FeRh6Pd (Pmm2)

This crystal was derived from FeCo6Pd (Pmm2; itself made from RhCo3 by substitution) by replacing Co by Rh.

Method
Our DFT code relaxed the cell in PBEsol, with our DFT code's soft PAW datasets, plane waves to 420 eV, Gaussian smearing of 0.1 eV. That geometry also served for the hybrid HSE06 (our DFT code). A copy was also relaxed with the machine-learned potential MACE-MPA-0.

Computing times, on virtual CPUs of a shared AMD EPYC server
Method | k-points | One run
PBEsol (our DFT code) | 15×5×9 | 2.3 min on 2 CPUs
r2SCAN (VASP) | 15×5×9 | not given
HSE06 (our DFT code) | 12×4×7 | 2.2 min on 12 CPUs
HISS (our DFT code) | 12×4×7 | 2.1 min on 12 CPUs
MACE-MPA-0 | n/a | under 1 s on 1 CPU
PBEsol+DMFT (w2dynamics) | 14×8×4 | not given
One run is the wall time to compute the 8-atom cell from scratch, at fixed geometry with those k-points, plus any analysis of its bands, orbitals and charges, which differs between methods. DMFT's k-points and times are for primitive cells, which can have fewer atoms, and one run covers its bands and all the iterations of its loop.

HSE06 tends to make a metal's bands too wide and its moments too large, so a GGA is often nearer to measurement. Bulk FeRh6Pd was computed with parallel spins. At its relaxed geometry under PBEsol, the lower of two antiparallel starts ends about 20 meV per magnetic atom lower, so the moment, gap and stability given are not the ground state's.

Properties
Formation energy (eV/atom): PBEsol gives 0.042, MACE-MPA-0 gives 0.023
Spin moment per atom (μB): PBEsol gives 0.46, HSE06 gives 1.43
Volume per atom (Å³): PBEsol gives 13.49, MACE-MPA-0 gives 14.13
Bulk modulus (GPa): MACE-MPA-0 gives 223

It has no band gap in PBEsol, and the states at the Fermi level are mainly Rh d. It has none in HSE06 or HISS either. RPA@PBEsol in the program VASP has no result, as its orbitals don't settle in one state in all of its runs. Dynamical mean-field theory (PBEsol+DMFT in w2dynamics; U = 6.6 eV and J = 0.82 eV on Fe d; U = 5.1 eV and J = 0.7 eV on Pd d; U = 4.5 eV and J = 0.67 eV on Rh d) describes the paramagnet at 600 K. Such results depend on U and J. The paramagnet is a metal whose carriers scatter off the localised d electrons of Fe, so no mass enhancement is given. It has unscreened d moments of up to 2.7 μB.

Stability
At 0 K, MACE-MPA-0 finds no imaginary vibration in a supercell of 64 atoms. In PBEsol it is unstable against its elements.

Structure
The crystal is orthorhombic (Pmm2). Its primitive cell in POSCAR format:
FeRh6Pd
1.0
2.6824 0 0
0 8.6566 0
0 0 4.6465
Fe Rh Pd
1 6 1
Direct
0 0.5 0.3378
0 0 0.3305
0.5 0.2533 0.1687
0.5 0.7467 0.1687
0.5 0 0.8331
0 0.2489 0.6647
0 0.7511 0.6647
0.5 0.5 0.8318